Relaxed structures: Ta6VC7

The amount of Nb in Ta6VC7 was varied, by putting it in place of one Ta atom (site 3 of 3) in cells of 56 and 14 atoms. In each cell the atoms and the lattice relaxed.

Ta6VC7 (R-3m), relaxed in PBEsol (our DFT code):
{"group": "R-3m", "cell": {"a": 3.118, "c": 53.112}, "sites": [["C", "3a", 0, 0, 0], ["C", "6c", 0, 0, 0.1451], ["C", "6c", 0, 0, 0.2848], ["C", "6c", 0, 0, 0.4304], ["Ta", "6c", 0, 0, 0.0725], ["Ta", "6c", 0, 0, 0.2118], ["Ta", "6c", 0, 0, 0.3577], ["V", "3b", 0, 0, 0.5]]}

Ta6VC7 (R-3m), relaxed in BEEF-vdW (VASP):
{"group": "R-3m", "cell": {"a": 3.146, "c": 53.574}, "sites": [["C", "3a", 0, 0, 0], ["C", "6c", 0, 0, 0.145], ["C", "6c", 0, 0, 0.2849], ["C", "6c", 0, 0, 0.4303], ["Ta", "6c", 0, 0, 0.0725], ["Ta", "6c", 0, 0, 0.2118], ["Ta", "6c", 0, 0, 0.3577], ["V", "3b", 0, 0, 0.5]]}

Ta6VC7 (R-3m), relaxed in r2SCAN+SOC (our DFT code):
{"group": "R-3m", "cell": {"a": 3.134, "c": 53.382}, "sites": [["C", "3a", 0, 0, 0], ["C", "6c", 0, 0, 0.1448], ["C", "6c", 0, 0, 0.2849], ["C", "6c", 0, 0, 0.4303], ["Ta", "6c", 0, 0, 0.0724], ["Ta", "6c", 0, 0, 0.2119], ["Ta", "6c", 0, 0, 0.3577], ["V", "3b", 0, 0, 0.5]]}

Ta6VC7 (R-3m), relaxed in HSE06 (our DFT code):
{"group": "R-3m", "cell": {"a": 3.124, "c": 53.173}, "sites": [["C", "3a", 0, 0, 0], ["C", "6c", 0, 0, 0.1452], ["C", "6c", 0, 0, 0.2848], ["C", "6c", 0, 0, 0.4305], ["Ta", "6c", 0, 0, 0.0725], ["Ta", "6c", 0, 0, 0.2116], ["Ta", "6c", 0, 0, 0.3578], ["V", "3b", 0, 0, 0.5]]}

Ta6VC7 (R-3m), relaxed in HISS (our DFT code):
{"group": "R-3m", "cell": {"a": 3.114, "c": 52.966}, "sites": [["C", "3a", 0, 0, 0], ["C", "6c", 0, 0, 0.1452], ["C", "6c", 0, 0, 0.2848], ["C", "6c", 0, 0, 0.4305], ["Ta", "6c", 0, 0, 0.0725], ["Ta", "6c", 0, 0, 0.2115], ["Ta", "6c", 0, 0, 0.3578], ["V", "3b", 0, 0, 0.5]]}

Nb substituting for Ta (site 3 of 3) in Ta6VC7 (R-3m), 4.17% Nb, relaxed in r2SCAN (our DFT code):
{"group": "R3m", "cell": {"a": 6.272, "c": 53.402}, "sites": [["C", "3a", 0, 0, 0], ["C", "3a", 0, 0, 0.145], ["C", "3a", 0, 0, 0.2849], ["C", "3a", 0, 0, 0.4302], ["C", "3a", 0, 0, 0.5697], ["C", "3a", 0, 0, 0.7151], ["C", "3a", 0, 0, 0.8554], ["C", "9b", 0.0001, 0.5001, 0.2849], ["C", "9b", 0.0002, 0.5001, 0], ["C", "9b", 0.0013, 0.5006, 0.1449], ["C", "9b", 0.1668, 0.3336, 0.0484], ["C", "9b", 0.1673, 0.3345, 0.1884], ["C", "9b", 0.1674, 0.3348, 0.9031], ["C", "9b", 0.1682, 0.3365, 0.7635], ["Nb", "3a", 0, 0, 0.7875], ["Ta", "3a", 0, 0, 0.0724], ["Ta", "3a", 0, 0, 0.211], ["Ta", "3a", 0, 0, 0.3577], ["Ta", "3a", 0, 0, 0.6423], ["Ta", "3a", 0, 0, 0.9277], ["Ta", "9b", 0.0001, 0.5, 0.6423], ["Ta", "9b", 0.0006, 0.5003, 0.3577], ["Ta", "9b", 0.0006, 0.5003, 0.9276], ["Ta", "9b", 0.1669, 0.3338, 0.4057], ["Ta", "9b", 0.1672, 0.3343, 0.1217], ["Ta", "9b", 0.1677, 0.3354, 0.5455], ["V", "3a", 0, 0, 0.5009], ["V", "9b", 0.0176, 0.5088, 0.4997]]}

Nb substituting for Ta (site 3 of 3) in Ta6VC7 (R-3m), 4.17% Nb, relaxed in PBEsol (our DFT code):
{"group": "R3m", "cell": {"a": 6.238, "c": 53.107}, "sites": [["C", "3a", 0, 0, 0.1448], ["C", "3a", 0, 0, 0.2848], ["C", "3a", 0, 0, 0.4304], ["C", "3a", 0, 0, 0.5696], ["C", "3a", 0, 0, 0.7151], ["C", "3a", 0, 0, 0.8547], ["C", "3a", 0, 0, 0], ["C", "9b", 0.0002, 0.5001, 0.2849], ["C", "9b", 0.0005, 0.5003, 0.1452], ["C", "9b", 0.0011, 0.5006, 0.4304], ["C", "9b", 0.0025, 0.5012, 0.5697], ["C", "9b", 0.1667, 0.3334, 0.0485], ["C", "9b", 0.1668, 0.3335, 0.3334], ["C", "9b", 0.1673, 0.3345, 0.1882], ["Nb", "3a", 0, 0, 0.2122], ["Ta", "3a", 0, 0, 0.0725], ["Ta", "3a", 0, 0, 0.3577], ["Ta", "3a", 0, 0, 0.6423], ["Ta", "3a", 0, 0, 0.7887], ["Ta", "3a", 0, 0, 0.9276], ["Ta", "9b", 0.0004, 0.5002, 0.9274], ["Ta", "9b", 0.0007, 0.5003, 0.2117], ["Ta", "9b", 0.0014, 0.5007, 0.788], ["Ta", "9b", 0.1667, 0.3334, 0.691], ["Ta", "9b", 0.1668, 0.3336, 0.4059], ["Ta", "9b", 0.1668, 0.3337, 0.9757], ["V", "3a", 0, 0, 0.4995], ["V", "9b", 0.1733, 0.3466, 0.8335]]}

Nb substituting for Ta (site 3 of 3) in Ta6VC7 (R-3m), 4.17% Nb, relaxed in BEEF-vdW (VASP):
{"group": "R3m", "cell": {"a": 6.293, "c": 53.573}, "sites": [["C", "3a", 0, 0, 0], ["C", "3a", 0, 0, 0.1452], ["C", "3a", 0, 0, 0.2849], ["C", "3a", 0, 0, 0.4303], ["C", "3a", 0, 0, 0.5696], ["C", "3a", 0, 0, 0.7152], ["C", "3a", 0, 0, 0.8553], ["C", "9b", 0.0001, 0.5, 0.2849], ["C", "9b", 0.0002, 0.5001, 0], ["C", "9b", 0.0012, 0.5006, 0.145], ["C", "9b", 0.1668, 0.3336, 0.0484], ["C", "9b", 0.167, 0.334, 0.1883], ["C", "9b", 0.1673, 0.3347, 0.903], ["C", "9b", 0.168, 0.336, 0.7636], ["Nb", "3a", 0, 0, 0.7876], ["Ta", "3a", 0, 0, 0.0724], ["Ta", "3a", 0, 0, 0.2111], ["Ta", "3a", 0, 0, 0.3577], ["Ta", "3a", 0, 0, 0.6423], ["Ta", "3a", 0, 0, 0.9276], ["Ta", "9b", 0.0001, 0.5001, 0.6423], ["Ta", "9b", 0.0004, 0.5002, 0.9275], ["Ta", "9b", 0.0005, 0.5003, 0.3577], ["Ta", "9b", 0.1669, 0.3339, 0.4058], ["Ta", "9b", 0.1671, 0.3341, 0.1217], ["Ta", "9b", 0.1675, 0.335, 0.5454], ["V", "3a", 0, 0, 0.5007], ["V", "9b", 0.0158, 0.5079, 0.4997]]}

Nb substituting for Ta (site 3 of 3) in Ta6VC7 (R-3m), 4.17% Nb, relaxed in r2SCAN+SOC (our DFT code):
{"group": "R3m", "cell": {"a": 6.27, "c": 53.386}, "sites": [["C", "3a", 0, 0, 0.1445], ["C", "3a", 0, 0, 0.2849], ["C", "3a", 0, 0, 0.4303], ["C", "3a", 0, 0, 0.5698], ["C", "3a", 0, 0, 0.7151], ["C", "3a", 0, 0, 0.8551], ["C", "3a", 0, 0, 0], ["C", "9b", 0.0002, 0.5001, 0.2849], ["C", "9b", 0.0011, 0.5006, 0.1449], ["C", "9b", 0.0015, 0.5007, 0.4303], ["C", "9b", 0.0032, 0.5016, 0.5698], ["C", "9b", 0.1667, 0.3335, 0.0484], ["C", "9b", 0.1668, 0.3335, 0.3334], ["C", "9b", 0.1674, 0.3347, 0.1884], ["Nb", "3a", 0, 0, 0.2125], ["Ta", "3a", 0, 0, 0.0723], ["Ta", "3a", 0, 0, 0.3577], ["Ta", "3a", 0, 0, 0.6423], ["Ta", "3a", 0, 0, 0.7889], ["Ta", "3a", 0, 0, 0.9276], ["Ta", "9b", 0.0004, 0.5002, 0.9276], ["Ta", "9b", 0.001, 0.5005, 0.2117], ["Ta", "9b", 0.0021, 0.501, 0.7878], ["Ta", "9b", 0.1667, 0.3334, 0.691], ["Ta", "9b", 0.1669, 0.3339, 0.9757], ["Ta", "9b", 0.1669, 0.3339, 0.4057], ["V", "3a", 0, 0, 0.4991], ["V", "9b", 0.1754, 0.3508, 0.8337]]}

Nb substituting for Ta (site 3 of 3) in Ta6VC7 (R-3m), 16.7% Nb, relaxed in r2SCAN (our DFT code):
14
Lattice="1.568 2.7158 0 -1.568 2.7158 0 0 -1.8105 17.8152" pbc="T T T"
C 0 0 0.003
Ta 0 1.811 1.301
C 0 3.621 2.589
Ta 0 0 3.871
C 0 1.811 5.18
Ta 0 3.621 6.485
C 0 0 7.736
V 0 1.811 8.911
C 0 3.621 10.049
Nb 0 0 11.324
C 0 1.811 12.655
Ta 0 3.621 13.943
C 0 0 15.231
Ta 0 1.811 16.521

Nb substituting for Ta (site 3 of 3) in Ta6VC7 (R-3m), 16.7% Nb, relaxed in PBEsol (our DFT code):
14
Lattice="1.5594 2.7009 0 -1.5594 2.7009 0 0 -1.8006 17.7111" pbc="T T T"
C 0 0 0.002
Ta 0 1.801 1.293
C 0 3.601 2.576
Ta 0 0 3.855
C 0 1.801 5.156
Ta 0 3.601 6.453
C 0 0 7.708
V 0 1.801 8.86
C 0 3.601 9.983
Nb 0 0 11.256
C 0 1.801 12.569
Ta 0 3.601 13.854
C 0 0 15.136
Ta 0 1.801 16.423

Nb substituting for Ta (site 3 of 3) in Ta6VC7 (R-3m), 16.7% Nb, relaxed in BEEF-vdW (VASP):
14
Lattice="1.573 2.7245 0 -1.573 2.7245 0 0 -1.8163 17.8633" pbc="T T T"
C 0 0 0.001
Ta 0 1.816 1.304
C 0 3.633 2.597
Ta 0 0 3.885
C 0 1.816 5.198
Ta 0 3.633 6.507
C 0 0 7.767
V 0 1.816 8.938
C 0 3.633 10.077
Nb 0 0 11.354
C 0 1.816 12.68
Ta 0 3.633 13.974
C 0 0 15.267
Ta 0 1.816 16.564

Nb substituting for Ta (site 3 of 3) in Ta6VC7 (R-3m), 16.7% Nb, relaxed in r2SCAN+SOC (our DFT code):
14
Lattice="1.5674 2.7148 0 -1.5674 2.7148 0 0 -1.8099 17.8106" pbc="T T T"
C 0 0 0.003
Ta 0 1.81 1.301
C 0 3.62 2.587
Ta 0 0 3.87
C 0 1.81 5.178
Ta 0 3.62 6.482
C 0 0 7.733
V 0 1.81 8.909
C 0 3.62 10.046
Nb 0 0 11.322
C 0 1.81 12.653
Ta 0 3.62 13.94
C 0 0 15.227
Ta 0 1.81 16.517

Nb substituting for Ta (site 3 of 3) in Ta6VC7 (R-3m), 16.7% Nb, relaxed in HSE06 (our DFT code):
14
Lattice="1.5613 2.7042 0 -1.5613 2.7042 0 0 -1.8028 17.7395" pbc="T T T"
C 0 0 0.001
Ta 0 1.803 1.297
C 0 3.606 2.581
Ta 0 0 3.862
C 0 1.803 5.169
Ta 0 3.606 6.471
C 0 0 7.726
V 0 1.803 8.879
C 0 3.606 9.996
Nb 0 0 11.264
C 0 1.803 12.583
Ta 0 3.606 13.873
C 0 0 15.157
Ta 0 1.803 16.445

Nb substituting for Ta (site 3 of 3) in Ta6VC7 (R-3m), 16.7% Nb, relaxed in HISS (our DFT code):
14
Lattice="1.5561 2.6952 0 -1.5561 2.6952 0 0 -1.7968 17.6765" pbc="T T T"
C 0 0 0.001
Ta 0 1.797 1.293
C 0 3.594 2.573
Ta 0 0 3.849
C 0 1.797 5.153
Ta 0 3.594 6.452
C 0 0 7.699
V 0 1.797 8.848
C 0 3.594 9.959
Nb 0 0 11.22
C 0 1.797 12.537
Ta 0 3.594 13.822
C 0 0 15.103
Ta 0 1.797 16.387
